Relaxed structures: CuI

In CuI, a fraction x of the I atoms was replaced by Cl. Every composition used one cell of 8 atoms with 4 of these sites, and the atoms and the lattice relaxed.

Cu2ICl (P-4m2), relaxed in LDA (Quantum ESPRESSO):
{"group": "P-4m2", "cell": {"a": 3.959, "c": 5.412}, "sites": [["Cl", "1a", 0, 0, 0], ["Cu", "2g", 0, 0.5, 0.213], ["I", "1c", 0.5, 0.5, 0.5]]}
